Monoclinic WTiMo2O8 from first principles

This crystal was built from WTiV2O8 (Cm; itself made from VO2 by substitution) by replacing V by Mo.

Structure relaxed by r2SCAN in the program VASP. Relaxed separately: PBEsol (VASP) and the machine-learned potential PET-OMat-S.

Computing times, on virtual CPUs of a shared Intel Xeon server
Method | k-points | One run
r2SCAN (VASP) | 9×9×5 | not given
PBEsol (VASP) | 9×9×5 | not given
TM (VASP) | 9×9×5 | not given
HSE06 (VASP) | 5×5×3 | not given
PET-OMat-S | n/a | under 1 s on 1 CPU
PBEsol+DMFT (w2dynamics) | 10×6×10 | 15 min on 16 CPUs
One run is the wall time to compute the 12-atom cell from scratch, at fixed geometry with those k-points, plus any analysis of its bands, orbitals and charges, which differs between methods. DMFT's k-points and times are for primitive cells, which can have fewer atoms, and one run covers its bands and all the iterations of its loop.

The density of states is a broadened average over interpolated bands, and can be 20% or more from the value at the Fermi level itself.

The crystal is monoclinic (Cm). Its primitive cell in extended XYZ format, in Å:
12
Lattice="6.3283 -1.9464 -0.185 6.3283 1.9464 -0.185 -2.1459 0 6.1587" pbc="T T T"
O 6.074 0 5.851
O 4.406 0 -0.016
O 8.257 0 3.7
O 2.287 0 2.026
O 6.373 0 1.733
O 4.072 0 3.967
O 10.361 0 1.73
O 0.138 0 4.117
Ti 2.228 0 4.408
Mo 8.291 0 1.425
Mo 6.113 0 3.799
W 4.465 0 1.992

Method | Formation energy (eV/atom) | Volume per atom (Å³) | Bulk modulus (GPa) | Density of states within 0.4 eV of E_F (states/eV per atom)
r2SCAN | −2.305 | 12.51 | n/a | 0.35
PBEsol | −2.211 | 12.01 | n/a | 0.35
PET-OMat-S | n/a | 13.83 | 151 | n/a

It has no band gap in r2SCAN, and the states at the Fermi level are mainly Mo d. Dynamical mean-field theory (PBEsol+DMFT in w2dynamics; U = 3.7 eV and J = 0.53 eV on Mo d; a static U of 8 eV on O p) describes the paramagnet at 600 K. Such results depend on U and J, and some true Mott insulators stay metals. The paramagnet is a metal whose quasiparticles are damped, so its mass enhancement is rough. It has a mass enhancement of 1.7 and no large unscreened d moment.

At 0 K, PET-OMat-S finds no imaginary vibration at the zone centre.